VNiF (R3m)

The starting structure is that of V2H (C2/m), with half of the V replaced by Ni and H replaced by F in one ordered arrangement.

Method
The geometry is from PBE (VASP, 520 eV cutoff) under symmetry constraints. Values from the machine-learned potential PET-OMAD-S follow a separate relaxation.

Computing times, on virtual CPUs of a shared server
Method | k-points | One run
PBE (VASP) | 15×15×15 | 2.4 min on 1 CPU
PET-OMAD-S | n/a | under 1 s on 1 CPU
One run is the wall time to compute the 3-atom cell from scratch, at fixed geometry with those k-points, plus any analysis of its bands, orbitals and charges, which differs between methods.

The density of states is a broadened average over interpolated bands, and can be 20% or more from the value at the Fermi level itself. The properties listed below are for a state with no moment on Ni. The Fermi velocity is from interpolated bands, which at times puts it 10 to 20% too low.

Structure
The crystal is trigonal (R3m). Its primitive cell in fractional coordinates:
a, b, c = 2.62, 2.62, 6.037 Å; α, β, γ = 77.47°, 77.47°, 60°
F 0.908 0.908 0.9427
V 0.3231 0.3231 0.6974
Ni 0.7689 0.7689 0.3599

Stability
At 0 K, local-orbital PBE in the program SIESTA finds no imaginary vibration at the zone centre.

Properties
Property | Method and value
Formation energy (eV/atom) | PBE gives −0.967
Volume per atom (Å³) | PBE gives 11.58, PET-OMAD-S gives 10.88
Bulk modulus (GPa) | PET-OMAD-S gives 176
Density of states at E_F (states/eV per atom) | PBE gives 0.99
Shear modulus (GPa) | PET-OMAD-S gives 70
Debye temperature from elasticity (K) | PET-OMAD-S gives 491
Highest phonon at Γ (cm⁻¹) | PET-OMAD-S gives 541
Mean Fermi velocity (10⁵ m/s) | PBE gives 2.6

It has no band gap in PBE, and the states at the Fermi level are mainly V d and Ni d. Local-orbital PBE in the program SIESTA disagrees on the shear modulus, giving 26 GPa.